Relaxed structures: BaWO4

In BaWO4, one Ba atom in 4 was replaced by Rb or Cs. All runs used one cell of 24 atoms, in which the atoms and the lattice relaxed.

Rb substituting for Ba in BaWO4 (I41/a), 1 in 4, spin-polarized, relaxed in r2SCAN:
24
Lattice="0.0194 -6.33 4.0289 0.0194 6.33 4.0289 -8.0465 0 0.0674" pbc="T T T"
O -2.543 -0.604 0.457
Ba -1.001 1.578 1.016
O -7.505 -0.604 1.642
O -4.595 0.553 2.423
O -1.495 3.718 2.639
O -5.661 -2.534 2.749
Ba -3.074 -1.59 3.031
W -7.121 -1.584 3.086
Ba -6.954 4.74 3.097
O -0.488 -2.612 3.421
O -4.368 3.796 3.378
O -1.402 0.59 3.606
O -6.778 -0.578 4.514
O -3.57 -3.756 4.644
O -7.65 2.62 4.704
W -0.982 1.581 5.045
W -5.005 -4.741 5.078
Rb -5.005 1.584 5.078
O -6.44 -3.756 5.513
O -2.36 2.62 5.453
O -3.231 -0.578 5.643
O -0.561 0.59 6.484
W -2.888 -1.584 7.071
O -5.414 0.553 7.734

Rb substituting for Ba in BaWO4 (I41/a), 1 in 4, spin-polarized, relaxed in PBEsol:
24
Lattice="0.0219 -6.2698 4.0003 0.0219 6.2698 4.0003 -7.9971 0 0.0617" pbc="T T T"
O -2.543 -0.588 0.466
Ba -0.994 1.559 1.008
O -7.442 -0.588 1.612
O -4.577 0.533 2.417
O -1.48 3.671 2.62
O -5.599 -2.518 2.746
Ba -3.043 -1.573 3.015
W -7.067 -1.567 3.066
Ba -6.921 4.697 3.063
O -4.364 3.752 3.331
O -0.486 -2.599 3.396
O -1.387 0.575 3.561
O -6.74 -0.559 4.497
O -3.527 -3.714 4.615
O -7.59 2.606 4.666
W -4.971 -4.697 5.039
Rb -4.971 1.575 5.039
W -0.972 1.562 5.008
O -2.352 2.606 5.412
O -6.415 -3.714 5.463
O -3.202 -0.559 5.581
O -0.557 0.575 6.455
W -2.875 -1.567 7.012
O -5.365 0.533 7.661

Cs substituting for Ba in BaWO4 (I41/a), 1 in 4, spin-polarized, relaxed in r2SCAN:
24
Lattice="-0.0001 -6.3906 4.0562 -0.0001 6.3906 4.0562 -8.1186 0 0.1076" pbc="T T T"
O -2.518 -0.633 0.46
Ba -1.015 1.581 1.027
O -7.63 -0.633 1.703
O -4.599 0.545 2.424
O -1.52 3.712 2.681
O -5.73 -2.491 2.849
Ba -3.113 -1.601 3.077
Ba -7.035 4.79 3.141
W -7.235 -1.608 3.151
O -0.509 -2.679 3.43
O -4.418 3.9 3.37
O -1.481 0.633 3.652
O -5.55 -5.845 3.795
O -6.968 -0.602 4.588
O -3.644 -3.818 4.655
O -7.781 2.668 4.742
W -5.074 -4.791 5.137
Cs -5.074 1.605 5.137
W -1.015 1.605 5.084
O -2.368 2.668 5.533
O -6.505 -3.818 5.62
O -3.18 -0.602 5.687
O -0.549 0.633 6.516
W -2.913 -1.608 7.123

Cs substituting for Ba in BaWO4 (I41/a), 1 in 4, spin-polarized, relaxed in PBEsol:
24
Lattice="0.0104 -6.32 4.0283 0.0104 6.32 4.0283 -8.0605 0 0.0857" pbc="T T T"
O -2.521 -0.613 0.465
Ba -1.005 1.561 1.018
O -7.55 -0.613 1.656
O -4.573 0.527 2.411
O -1.494 3.669 2.653
O -5.661 -2.477 2.83
Ba -3.069 -1.585 3.048
W -7.17 -1.584 3.116
Ba -6.991 4.735 3.102
O -4.399 3.843 3.319
O -0.506 -2.651 3.411
O -1.445 0.605 3.6
O -3.587 -3.765 4.618
O -6.905 -0.573 4.555
O -7.696 2.641 4.7
W -0.995 1.576 5.046
W -5.025 -4.737 5.089
Cs -5.025 1.59 5.089
O -2.354 2.641 5.478
O -6.463 -3.765 5.56
O -3.144 -0.573 5.623
O -0.544 0.605 6.492
W -2.88 -1.584 7.062
O -5.477 0.527 7.767
